Relaxed structures: TiAl2

The outermost plane of Al on both faces of a (010) film of TiAl2 was replaced by Ni, Ru or Ir. The film has 12 atoms in its cell. They relaxed, at the in-plane lattice that an earlier step gave it.

A (010) film of TiAl2, about 12 Å thick, relaxed in PBEsol (VASP):
12
Lattice="3.9754 0 0 0 3.903 0 0 0 23.1926" pbc="T T F"
Al 1.988 0 6.468
Ti 0 1.952 6.755
Al 0 0 8.566
Al 1.988 1.952 8.564
Ti 0 1.952 10.472
Al 1.988 0 10.658
Al 1.988 1.952 12.535
Ti 0 0 12.721
Al 1.988 0 14.629
Al 0 1.952 14.627
Ti 0 0 16.438
Al 1.988 1.952 16.724

A (010) film of TiAl2, about 12 Å thick, with Ni for the outermost Al, relaxed in PBEsol (VASP):
12
Lattice="3.9754 0 0 0 3.903 0 0 0 23.2753" pbc="T T F"
Ti 0 1.952 6.686
Ni 1.988 0 7.02
Al 0 0 8.541
Al 1.988 1.952 8.538
Ti 0 1.952 10.524
Al 1.988 0 10.684
Al 1.988 1.952 12.591
Ti 0 0 12.751
Al 1.988 0 14.737
Al 0 1.952 14.734
Ni 1.988 1.952 16.255
Ti 0 0 16.589

A (010) film of TiAl2, about 12 Å thick, with Ru for the outermost Al, relaxed in PBEsol (VASP):
12
Lattice="3.9754 0 0 0 3.903 0 0 0 23.2753" pbc="T T F"
Ti 0 1.952 6.569
Ru 1.988 0 6.773
Al 0 0 8.494
Al 1.988 1.952 8.493
Ti 0 1.952 10.518
Al 1.988 0 10.677
Al 1.988 1.952 12.598
Ti 0 0 12.757
Al 1.988 0 14.782
Al 0 1.952 14.781
Ru 1.988 1.952 16.502
Ti 0 0 16.706

A (010) film of TiAl2, about 12 Å thick, with Ir for the outermost Al, relaxed in PBEsol (VASP):
12
Lattice="3.9754 0 0 0 3.903 0 0 0 23.2753" pbc="T T F"
Ti 0 1.952 6.537
Ir 1.988 0 6.857
Al 0 0 8.513
Al 1.988 1.952 8.512
Ti 0 1.952 10.512
Al 1.988 0 10.678
Al 1.988 1.952 12.598
Ti 0 0 12.763
Al 1.988 0 14.763
Al 0 1.952 14.762
Ir 1.988 1.952 16.418
Ti 0 0 16.739
